Relaxed structures: CaCdO2

Biaxial strain was applied to CaCdO2 in the (001) plane. Positive strain is tensile. The atoms and the rest of the lattice relaxed, so that the only stress is the imposed one.

CaCdO2 (P4/mmm), relaxed in PBE (Quantum ESPRESSO):
{"group": "P4/mmm", "cell": {"a": 3.398, "c": 4.794}, "sites": [["Ca", "1d", 0.5, 0.5, 0.5], ["Cd", "1a", 0, 0, 0], ["O", "1b", 0, 0, 0.5], ["O", "1c", 0.5, 0.5, 0]]}

CaCdO2 (P4/mmm), +1.2% biaxial strain in the (001) plane, relaxed in PBE (Quantum ESPRESSO):
{"group": "P4/mmm", "cell": {"a": 3.439, "c": 4.752}, "sites": [["Ca", "1d", 0.5, 0.5, 0.5], ["Cd", "1a", 0, 0, 0], ["O", "1b", 0, 0, 0.5], ["O", "1c", 0.5, 0.5, 0]]}

CaCdO2 (P4/mmm), +2.4% biaxial strain in the (001) plane, relaxed in PBE (Quantum ESPRESSO):
{"group": "P4/mmm", "cell": {"a": 3.48, "c": 4.713}, "sites": [["Ca", "1d", 0.5, 0.5, 0.5], ["Cd", "1a", 0, 0, 0], ["O", "1b", 0, 0, 0.5], ["O", "1c", 0.5, 0.5, 0]]}

CaCdO2 (P4/mmm), +3.6% biaxial strain in the (001) plane, relaxed in PBE (Quantum ESPRESSO):
{"group": "P4/mmm", "cell": {"a": 3.521, "c": 4.676}, "sites": [["Ca", "1d", 0.5, 0.5, 0.5], ["Cd", "1a", 0, 0, 0], ["O", "1b", 0, 0, 0.5], ["O", "1c", 0.5, 0.5, 0]]}

CaCdO2 (P4/mmm), +3.6% biaxial strain in the (001) plane, other dimensions held, relaxed in PBE (Quantum ESPRESSO):
{"group": "P4/mmm", "cell": {"a": 3.521, "c": 4.794}, "sites": [["Ca", "1d", 0.5, 0.5, 0.5], ["Cd", "1a", 0, 0, 0], ["O", "1b", 0, 0, 0.5], ["O", "1c", 0.5, 0.5, 0]]}
